Computed properties of Zr3ScV4Ge4 (I4mm)

Zr3ScV4Ge4 was built from HfVGe (P4/nmm) by replacing 75% of the Hf by Zr in an ordered pattern, then replacing Hf by Sc.

How was it computed?
Structure relaxed by r2SCAN in our DFT code. Relaxed separately: PBEsol (our DFT code), the machine-learned potential PET-MAD-S 1.6 and SOGGA (VASP).

Computing times, on virtual CPUs of a shared AMD EPYC server
Method | k-points | One run
r2SCAN (our DFT code) | 7×7×7 | 1.7 min on 1 CPU
PBEsol (our DFT code) | 7×7×7 | 73 s on 1 CPU
SOGGA (VASP) | 7×7×7 | not given
r2SCAN+D3(BJ)-ATM (our DFT code) | 7×7×7 | 2.5 min on 2 CPUs
PET-MAD-S 1.6 | n/a | under 1 s on 1 CPU
One run is the wall time to compute the 12-atom cell from scratch, at fixed geometry with those k-points, plus any analysis of its bands, orbitals and charges, which differs between methods.

SOGGA is a GGA for solids, which keeps the gradient expansion to second order. The density of states is a broadened average over interpolated bands, and can be 20% or more from the value at the Fermi level itself.

Where are the atoms?
The crystal is tetragonal (I4mm). Its primitive cell in POSCAR format:
Zr3ScV4Ge4
1.0
-3.7248 3.7248 0
-3.7248 -3.7248 0
3.7248 0 7.2917
V Ge Zr Sc
4 4 3 1
Direct
0.002 0.9984 0.0005
0.4984 0.502 0.0005
0.002 0.502 0.0005
0.4984 0.9984 0.0005
0.1265 0.1265 0.7531
0.6265 0.6265 0.7531
0.3749 0.8749 0.2497
0.8733 0.3733 0.2466
0.9281 0.9281 0.3563
0.4281 0.4281 0.3563
0.5701 0.0701 0.6403
0.0714 0.5714 0.6427

What is known of its stability?
At 0 K, r2SCAN finds no imaginary vibration at the zone centre.

What does the calculation predict?
Property | r2SCAN | PBEsol | PET-MAD-S 1.6 | SOGGA
Formation energy (eV/atom) | −0.736 | −0.719 | −0.733 | −0.750
Volume per atom (Å³) | 16.86 | 16.44 | 16.95 | 16.35
Bulk modulus (GPa) | n/a | 152 | 129 | n/a
Density of states within 0.4 eV of E_F (states/eV per atom) | 0.61 | 0.64 | n/a | 0.63
Shear modulus (GPa) | n/a | 58 | 40 | n/a
Debye temperature from elasticity (K) | n/a | 381 | 320 | n/a
Highest phonon at Γ (cm⁻¹) | 303 | 304 | 295 | n/a

It has no band gap in r2SCAN, and the states at the Fermi level are mainly V d and Zr d.